Relaxed structures: Ga5N3As2

Hydrostatic pressure was applied to Ga5N3As2. The atoms and the lattice relaxed at each pressure.

Ga5N3As2 (R3m), relaxed in r2SCAN (our DFT code):
{"group": "R3m", "cell": {"a": 3.499, "c": 43.765}, "sites": [["As", "3a", 0, 0, 0.4422], ["As", "3a", 0, 0, 0.8556], ["Ga", "3a", 0, 0, 0.215], ["Ga", "3a", 0, 0, 0.386], ["Ga", "3a", 0, 0, 0.6054], ["Ga", "3a", 0, 0, 0.801], ["Ga", "3a", 0, 0, 0.9957], ["N", "3a", 0, 0, 0.0404], ["N", "3a", 0, 0, 0.2591], ["N", "3a", 0, 0, 0.6497]]}

Ga5N3As2 (R3m), relaxed in r2SCAN+D4 (our DFT code):
{"group": "R3m", "cell": {"a": 3.483, "c": 43.627}, "sites": [["As", "3a", 0, 0, 0.1445], ["As", "3a", 0, 0, 0.5579], ["Ga", "3a", 0, 0, 0.0043], ["Ga", "3a", 0, 0, 0.1989], ["Ga", "3a", 0, 0, 0.3946], ["Ga", "3a", 0, 0, 0.6141], ["Ga", "3a", 0, 0, 0.785], ["N", "3a", 0, 0, 0.3503], ["N", "3a", 0, 0, 0.7409], ["N", "3a", 0, 0, 0.9596]]}

Ga5N3As2 (R3m), relaxed in vdW-DF-cx (SIESTA):
{"group": "R3m", "cell": {"a": 3.53, "c": 44.413}, "sites": [["As", "3a", 0, 0, 0.4418], ["As", "3a", 0, 0, 0.8557], ["Ga", "3a", 0, 0, 0.2155], ["Ga", "3a", 0, 0, 0.3855], ["Ga", "3a", 0, 0, 0.6055], ["Ga", "3a", 0, 0, 0.8011], ["Ga", "3a", 0, 0, 0.9956], ["N", "3a", 0, 0, 0.0402], ["N", "3a", 0, 0, 0.2594], ["N", "3a", 0, 0, 0.6497]]}

Ga5N3As2 (R3m), at 2.5 GPa, relaxed in r2SCAN (our DFT code):
{"group": "R3m", "cell": {"a": 3.471, "c": 43.518}, "sites": [["As", "3a", 0, 0, 0.1445], ["As", "3a", 0, 0, 0.558], ["Ga", "3a", 0, 0, 0.0043], ["Ga", "3a", 0, 0, 0.1989], ["Ga", "3a", 0, 0, 0.3947], ["Ga", "3a", 0, 0, 0.6141], ["Ga", "3a", 0, 0, 0.785], ["N", "3a", 0, 0, 0.3502], ["N", "3a", 0, 0, 0.7408], ["N", "3a", 0, 0, 0.9596]]}

Ga5N3As2 (R3m), at 2.5 GPa, relaxed in PBEsol (our DFT code):
{"group": "R3m", "cell": {"a": 3.453, "c": 43.713}, "sites": [["As", "3a", 0, 0, 0.4415], ["As", "3a", 0, 0, 0.8554], ["Ga", "3a", 0, 0, 0.2156], ["Ga", "3a", 0, 0, 0.3855], ["Ga", "3a", 0, 0, 0.6055], ["Ga", "3a", 0, 0, 0.8012], ["Ga", "3a", 0, 0, 0.9956], ["N", "3a", 0, 0, 0.0403], ["N", "3a", 0, 0, 0.2595], ["N", "3a", 0, 0, 0.6498]]}

Ga5N3As2 (R3m), at 2.5 GPa, relaxed in r2SCAN+D4 (our DFT code):
{"group": "R3m", "cell": {"a": 3.457, "c": 43.388}, "sites": [["As", "3a", 0, 0, 0.4419], ["As", "3a", 0, 0, 0.8554], ["Ga", "3a", 0, 0, 0.2151], ["Ga", "3a", 0, 0, 0.3859], ["Ga", "3a", 0, 0, 0.6053], ["Ga", "3a", 0, 0, 0.8011], ["Ga", "3a", 0, 0, 0.9957], ["N", "3a", 0, 0, 0.0405], ["N", "3a", 0, 0, 0.2593], ["N", "3a", 0, 0, 0.6498]]}

Ga5N3As2 (R3m), at 2.5 GPa, relaxed in HSE06 (our DFT code):
{"group": "R3m", "cell": {"a": 3.47, "c": 43.616}, "sites": [["As", "3a", 0, 0, 0.1445], ["As", "3a", 0, 0, 0.5581], ["Ga", "3a", 0, 0, 0.0043], ["Ga", "3a", 0, 0, 0.1989], ["Ga", "3a", 0, 0, 0.3946], ["Ga", "3a", 0, 0, 0.6141], ["Ga", "3a", 0, 0, 0.7848], ["N", "3a", 0, 0, 0.3503], ["N", "3a", 0, 0, 0.7407], ["N", "3a", 0, 0, 0.9597]]}

Ga5N3As2 (R3m), at 2.5 GPa, relaxed in HISS (our DFT code):
{"group": "R3m", "cell": {"a": 3.449, "c": 43.247}, "sites": [["As", "3a", 0, 0, 0.442], ["As", "3a", 0, 0, 0.8555], ["Ga", "3a", 0, 0, 0.2149], ["Ga", "3a", 0, 0, 0.3863], ["Ga", "3a", 0, 0, 0.6053], ["Ga", "3a", 0, 0, 0.801], ["Ga", "3a", 0, 0, 0.9957], ["N", "3a", 0, 0, 0.0403], ["N", "3a", 0, 0, 0.2591], ["N", "3a", 0, 0, 0.6497]]}

Ga5N3As2 (R3m), at 5 GPa, relaxed in r2SCAN (our DFT code):
{"group": "R3m", "cell": {"a": 3.447, "c": 43.294}, "sites": [["As", "3a", 0, 0, 0.1446], ["As", "3a", 0, 0, 0.5582], ["Ga", "3a", 0, 0, 0.0043], ["Ga", "3a", 0, 0, 0.1989], ["Ga", "3a", 0, 0, 0.3947], ["Ga", "3a", 0, 0, 0.6141], ["Ga", "3a", 0, 0, 0.7849], ["N", "3a", 0, 0, 0.3501], ["N", "3a", 0, 0, 0.7407], ["N", "3a", 0, 0, 0.9595]]}

Ga5N3As2 (R3m), at 5 GPa, relaxed in PBEsol (our DFT code):
{"group": "R3m", "cell": {"a": 3.426, "c": 43.487}, "sites": [["As", "3a", 0, 0, 0.1447], ["As", "3a", 0, 0, 0.5587], ["Ga", "3a", 0, 0, 0.0044], ["Ga", "3a", 0, 0, 0.1987], ["Ga", "3a", 0, 0, 0.3945], ["Ga", "3a", 0, 0, 0.6145], ["Ga", "3a", 0, 0, 0.7844], ["N", "3a", 0, 0, 0.3501], ["N", "3a", 0, 0, 0.7404], ["N", "3a", 0, 0, 0.9597]]}

Ga5N3As2 (R3m), at 5 GPa, relaxed in r2SCAN+D4 (our DFT code):
{"group": "R3m", "cell": {"a": 3.433, "c": 43.171}, "sites": [["As", "3a", 0, 0, 0.4417], ["As", "3a", 0, 0, 0.8553], ["Ga", "3a", 0, 0, 0.2151], ["Ga", "3a", 0, 0, 0.3859], ["Ga", "3a", 0, 0, 0.6053], ["Ga", "3a", 0, 0, 0.8012], ["Ga", "3a", 0, 0, 0.9956], ["N", "3a", 0, 0, 0.0405], ["N", "3a", 0, 0, 0.2594], ["N", "3a", 0, 0, 0.6499]]}

Ga5N3As2 (R3m), at 5 GPa, relaxed in HSE06 (our DFT code):
{"group": "R3m", "cell": {"a": 3.445, "c": 43.397}, "sites": [["As", "3a", 0, 0, 0.1446], ["As", "3a", 0, 0, 0.5583], ["Ga", "3a", 0, 0, 0.0043], ["Ga", "3a", 0, 0, 0.1988], ["Ga", "3a", 0, 0, 0.3946], ["Ga", "3a", 0, 0, 0.6141], ["Ga", "3a", 0, 0, 0.7848], ["N", "3a", 0, 0, 0.3502], ["N", "3a", 0, 0, 0.7406], ["N", "3a", 0, 0, 0.9596]]}

Ga5N3As2 (R3m), at 5 GPa, relaxed in HISS (our DFT code):
{"group": "R3m", "cell": {"a": 3.426, "c": 43.05}, "sites": [["As", "3a", 0, 0, 0.4419], ["As", "3a", 0, 0, 0.8554], ["Ga", "3a", 0, 0, 0.2149], ["Ga", "3a", 0, 0, 0.3862], ["Ga", "3a", 0, 0, 0.6053], ["Ga", "3a", 0, 0, 0.8011], ["Ga", "3a", 0, 0, 0.9957], ["N", "3a", 0, 0, 0.0404], ["N", "3a", 0, 0, 0.2592], ["N", "3a", 0, 0, 0.6498]]}

Ga5N3As2 (R3m), at 7.5 GPa, relaxed in r2SCAN (our DFT code):
{"group": "R3m", "cell": {"a": 3.424, "c": 43.088}, "sites": [["As", "3a", 0, 0, 0.1447], ["As", "3a", 0, 0, 0.5584], ["Ga", "3a", 0, 0, 0.0044], ["Ga", "3a", 0, 0, 0.1988], ["Ga", "3a", 0, 0, 0.3947], ["Ga", "3a", 0, 0, 0.6141], ["Ga", "3a", 0, 0, 0.7848], ["N", "3a", 0, 0, 0.3501], ["N", "3a", 0, 0, 0.7406], ["N", "3a", 0, 0, 0.9595]]}

Ga5N3As2 (R3m), at 7.5 GPa, relaxed in PBEsol (our DFT code):
{"group": "R3m", "cell": {"a": 3.401, "c": 43.283}, "sites": [["As", "3a", 0, 0, 0.1448], ["As", "3a", 0, 0, 0.5589], ["Ga", "3a", 0, 0, 0.0045], ["Ga", "3a", 0, 0, 0.1987], ["Ga", "3a", 0, 0, 0.3945], ["Ga", "3a", 0, 0, 0.6144], ["Ga", "3a", 0, 0, 0.7843], ["N", "3a", 0, 0, 0.35], ["N", "3a", 0, 0, 0.7402], ["N", "3a", 0, 0, 0.9596]]}

Ga5N3As2 (R3m), at 7.5 GPa, relaxed in r2SCAN+D4 (our DFT code):
{"group": "R3m", "cell": {"a": 3.411, "c": 42.97}, "sites": [["As", "3a", 0, 0, 0.1448], ["As", "3a", 0, 0, 0.5585], ["Ga", "3a", 0, 0, 0.0044], ["Ga", "3a", 0, 0, 0.1988], ["Ga", "3a", 0, 0, 0.3947], ["Ga", "3a", 0, 0, 0.6142], ["Ga", "3a", 0, 0, 0.7848], ["N", "3a", 0, 0, 0.35], ["N", "3a", 0, 0, 0.7405], ["N", "3a", 0, 0, 0.9594]]}

Ga5N3As2 (R3m), at 7.5 GPa, relaxed in HSE06 (our DFT code):
{"group": "R3m", "cell": {"a": 3.422, "c": 43.195}, "sites": [["As", "3a", 0, 0, 0.4415], ["As", "3a", 0, 0, 0.8553], ["Ga", "3a", 0, 0, 0.2153], ["Ga", "3a", 0, 0, 0.3858], ["Ga", "3a", 0, 0, 0.6054], ["Ga", "3a", 0, 0, 0.8012], ["Ga", "3a", 0, 0, 0.9956], ["N", "3a", 0, 0, 0.0404], ["N", "3a", 0, 0, 0.2595], ["N", "3a", 0, 0, 0.6499]]}

Ga5N3As2 (R3m), at 7.5 GPa, relaxed in HISS (our DFT code):
{"group": "R3m", "cell": {"a": 3.405, "c": 42.867}, "sites": [["As", "3a", 0, 0, 0.1446], ["As", "3a", 0, 0, 0.5583], ["Ga", "3a", 0, 0, 0.0043], ["Ga", "3a", 0, 0, 0.1989], ["Ga", "3a", 0, 0, 0.3947], ["Ga", "3a", 0, 0, 0.6138], ["Ga", "3a", 0, 0, 0.785], ["N", "3a", 0, 0, 0.3501], ["N", "3a", 0, 0, 0.7407], ["N", "3a", 0, 0, 0.9596]]}

Ga5N3As2 (R3m), at 7.5 GPa, relaxed in vdW-DF-cx (SIESTA):
{"group": "R3m", "cell": {"a": 3.448, "c": 43.64}, "sites": [["As", "3a", 0, 0, 0.1446], ["As", "3a", 0, 0, 0.5588], ["Ga", "3a", 0, 0, 0.0045], ["Ga", "3a", 0, 0, 0.1988], ["Ga", "3a", 0, 0, 0.3945], ["Ga", "3a", 0, 0, 0.6146], ["Ga", "3a", 0, 0, 0.7843], ["N", "3a", 0, 0, 0.35], ["N", "3a", 0, 0, 0.7402], ["N", "3a", 0, 0, 0.9596]]}
